Relaxed structures: GeSiO4

The amount of N in GeSiO4 was varied, by putting it in place of one O atom (site 2 of 2) in cells of 24 and 12 atoms. In each cell the atoms and the lattice relaxed.

N substituting for O (site 2 of 2) in GeSiO4 (C2221), 6.25% N, spin-polarized, relaxed in PBE (VASP):
24
Lattice="7.2065 -0.0204 -0.0075 0.0204 -7.2419 -0.0238 3.6004 3.5872 -7.0842" pbc="T T T"
O 7.545 -1.376 -6.666
O 3.967 2.211 -6.657
O 5.947 -3.238 -5.694
O 9.49 0.432 -5.668
Si 7.22 -2.272 -5.338
Si 3.598 1.359 -5.309
O 8.503 -3.223 -4.973
O 4.843 0.365 -4.931
O 3.326 -4.943 -4.026
O 6.883 -1.379 -4.01
Ge 2.26 -3.627 -3.567
Ge 5.821 -0.065 -3.544
O 3.271 -2.278 -3.096
O 6.869 1.276 -3.102
O 1.344 -4.111 -2.144
O 4.91 -0.478 -2.105
Si 7.251 -5.066 -1.81
Si 3.6 -1.4 -1.755
N 5.931 -3.973 -1.549
O 2.336 -0.407 -1.43
O 0.342 -5.936 -0.463
O 3.874 -2.28 -0.406
Ge 4.983 -3.608 -0.029
Ge 1.393 -0.019 -0.003

N substituting for O (site 2 of 2) in GeSiO4 (C2221), 12.5% N, spin-polarized, relaxed in PBE (VASP):
12
Lattice="3.6457 -3.6564 -0.0287 3.6121 3.6223 0.0154 -0.0129 0.043 7.0632" pbc="T T T"
O 4.018 2.241 0.428
O 2.296 0.502 1.42
Si 3.62 1.396 1.77
O 4.844 0.381 2.165
O 3.325 2.351 3.067
Ge 5.861 -0.039 3.524
O 3.232 -2.283 3.972
O 4.991 -0.55 4.964
Si 3.639 -1.415 5.297
N 2.373 -0.251 5.534
O 3.876 -2.311 6.644
Ge 1.389 0.054 7.046
